Relaxed structures: ScFeGe

In ScFeGe, the spins of the Fe atoms were started parallel, alternating in sign from one plane of Fe to the next, or absent. Indices refer to the conventional cell of the ordered crystal (I4/mmm). The atoms, the lattice and the sizes of the moments relaxed in each state.

ScFeGe (I4/mmm), spins ferromagnetic, relaxed in PBEsol (GPAW):
{"group": "I4/mmm", "cell": {"a": 3.885, "c": 12.499}, "sites": [["Fe", "4c", 0, 0.5, 0], ["Ge", "4e", 0, 0, 0.3827], ["Sc", "4e", 0, 0, 0.1467]]}

ScFeGe (I4/mmm), spins ferromagnetic, relaxed in SOGGA11 (VASP):
{"group": "I4/mmm", "cell": {"a": 3.994, "c": 12.84}, "sites": [["Fe", "4c", 0, 0.5, 0], ["Ge", "4e", 0, 0, 0.3838], ["Sc", "4e", 0, 0, 0.148]]}

ScFeGe (I4/mmm), spins ferromagnetic, relaxed in r2SCAN (VASP) (doubtful):
{"group": "I4/mmm", "cell": {"a": 3.791, "c": 13.796}, "sites": [["Fe", "4c", 0, 0.5, 0], ["Ge", "4e", 0, 0, 0.3769], ["Sc", "4e", 0, 0, 0.1685]]}

ScFeGe (I4/mmm), spins alternating (001) planes, relaxed in PBEsol (GPAW):
{"group": "I4/mmm", "cell": {"a": 3.872, "c": 12.569}, "sites": [["Fe", "4c", 0, 0.5, 0], ["Ge", "4e", 0, 0, 0.3824], ["Sc", "4e", 0, 0, 0.1482]]}

ScFeGe (I4/mmm), spins alternating (001) planes, relaxed in r2SCAN (VASP) (doubtful: it relaxed to a cell whose proportions differ from the given one's by over 8%):
{"group": "I4/mmm", "cell": {"a": 3.777, "c": 13.923}, "sites": [["Fe", "4c", 0, 0.5, 0], ["Ge", "4e", 0, 0, 0.3754], ["Sc", "4e", 0, 0, 0.1702]]}

ScFeGe (I4/mmm), spins alternating (100) planes, relaxed in PBEsol (GPAW):
{"group": "I4/mmm", "cell": {"a": 3.889, "c": 12.476}, "sites": [["Fe", "4c", 0, 0.5, 0], ["Ge", "4e", 0, 0, 0.383], ["Sc", "4e", 0, 0, 0.1461]]}

ScFeGe (I4/mmm), spins alternating (100) planes, relaxed in SOGGA11 (VASP):
{"group": "I4/mmm", "cell": {"a": 3.995, "c": 12.84}, "sites": [["Fe", "4c", 0, 0.5, 0], ["Ge", "4e", 0, 0, 0.3839], ["Sc", "4e", 0, 0, 0.148]]}

ScFeGe (I4/mmm), spins alternating (100) planes, relaxed in r2SCAN (VASP):
{"group": "I4/mmm", "cell": {"a": 3.948, "c": 12.712}, "sites": [["Fe", "4c", 0, 0.5, 0], ["Ge", "4e", 0, 0, 0.3826], ["Sc", "4e", 0, 0, 0.1505]]}

ScFeGe (I4/mmm), no spin, relaxed in PBEsol (GPAW):
{"group": "I4/mmm", "cell": {"a": 3.887, "c": 12.483}, "sites": [["Fe", "4c", 0, 0.5, 0], ["Ge", "4e", 0, 0, 0.3828], ["Sc", "4e", 0, 0, 0.1463]]}

ScFeGe (I4/mmm), no spin, relaxed in SOGGA11 (VASP):
{"group": "I4/mmm", "cell": {"a": 3.994, "c": 12.839}, "sites": [["Fe", "4c", 0, 0.5, 0], ["Ge", "4e", 0, 0, 0.3838], ["Sc", "4e", 0, 0, 0.1479]]}

ScFeGe (I4/mmm), no spin, relaxed in r2SCAN (VASP):
{"group": "I4/mmm", "cell": {"a": 3.93, "c": 12.484}, "sites": [["Fe", "4c", 0, 0.5, 0], ["Ge", "4e", 0, 0, 0.3838], ["Sc", "4e", 0, 0, 0.1439]]}
